Computed properties of Y3Sc4N7 (R3m)

The starting structure is that of ScN (Fm-3m), with 3/7 of the Sc replaced by Y in one ordered arrangement.

Method
Our DFT code relaxed the cell in r2SCAN, with our DFT code's soft PAW datasets, plane waves to 500 eV, Gaussian smearing of 0.02 eV. A copy was also relaxed with PBEsol (our DFT code) and the machine-learned potential MACE-MPA-0.

Computing times, on virtual CPUs of a shared Intel Xeon (Granite Rapids) server
Method | k-points | One run
r2SCAN (our DFT code) | 8×8×8 | 2 min on 4 CPUs
r2SCAN (VASP) | 8×8×8 | not given
PBEsol (our DFT code) | 8×8×8 | 1.8 min on 2 CPUs
r2SCAN+D3(BJ)-ATM (our DFT code) | 8×8×8 | 72 s on 2 CPUs
MACE-MPA-0 | n/a | under 1 s on 1 CPU
One run is the wall time to compute the 14-atom cell from scratch, at fixed geometry with those k-points, plus any analysis of its bands, orbitals and charges, which differs between methods.

Structure
The crystal is trigonal (R3m). Its primitive cell in extended XYZ format, in Å:
14
Lattice="3.3057 0 0 1.6529 2.8628 0 0 -1.9086 18.887" pbc="T T T"
N 1.653 -0.954 17.399
N 1.653 0.954 14.836
N 3.306 0 11.955
N 3.306 1.909 9.397
N 1.653 0.954 6.84
N 3.306 0 4.281
N 3.306 1.909 1.397
Sc 3.306 0 16.117
Sc 1.653 0.954 10.672
Sc 3.306 0 8.118
Sc 3.306 1.909 5.564
Y 1.653 0.954 18.838
Y 1.653 -0.954 13.395
Y 1.653 0.954 2.842

Y has 6 N at 2.39 Å; Sc has 6 N at 2.30 Å.

Properties
Property | r2SCAN | PBEsol | MACE-MPA-0
Formation energy (eV/atom) | −2.044 | −1.920 | −1.816
Bulk modulus (GPa) | n/a | 191 | 186
Shear modulus (GPa) | n/a | 141 | 144

Stability
At 0 K, PBEsol finds no imaginary vibration at the zone centre.